Crystal record: PbZnSn2P4 (I-4)

PbZnSn2P4 was derived from CdZnSn2P4 (I-4; itself made from ZnSnP2 by substitution) by replacing Cd by Pb.

Method
The geometry is from PBE (420 eV cutoff) under symmetry constraints. Single-point runs followed with r2SCAN. Values from the machine-learned potential MACE-MPA-0 follow a separate relaxation.

Computing times, on virtual CPUs of a shared Intel Xeon (Granite Rapids) server
Method | k-points | One run
PBE | 8×8×8 | 3 min on 1 CPU
r2SCAN | 8×8×8 | 3.5 min on 1 CPU
MACE-MPA-0 | n/a | under 1 s on 1 CPU
One run is the wall time to compute the 8-atom cell from scratch, at fixed geometry with those k-points, plus any analysis of its bands, orbitals and charges, which differs between methods.

A machine-learned potential finds that this structure, once disturbed, distorts and gains at least 6 meV per atom. The density of states is a broadened average over interpolated bands, and can be 20% or more from the value at the Fermi level itself. The formation energy's elemental references include orthorhombic P.

Structure
The crystal is tetragonal (I-4). Its primitive cell in POSCAR format:
PbZnSn2P4
1.0
4.285 -5.9066 0
-4.285 -5.9066 0
0 5.9066 -4.285
P Zn Pb Sn
4 1 1 2
Direct
0.1076 0.6281 0.96
0.8524 0.8924 0.5205
0.3719 0.3319 0.4795
0.6681 0.1476 0.04
0 0 0
0.25 0.75 0.5
0.75 0.25 0.5
0.5 0.5 0

Properties
Method | Formation energy (eV/atom) | Volume per atom (Å³) | Bulk modulus (GPa) | Density of states at E_F (states/eV per atom)
PBE | 0.025 | 27.11 | n/a | 0.33
MACE-MPA-0 | 0.007 | 26.16 | 55 | n/a
r2SCAN | n/a | n/a | n/a | 0.25

It has no band gap in PBE.

Stability
At 0 K, MACE-MPA-0 finds no imaginary vibration in a supercell of 64 atoms. In PBE it is unstable against its elements.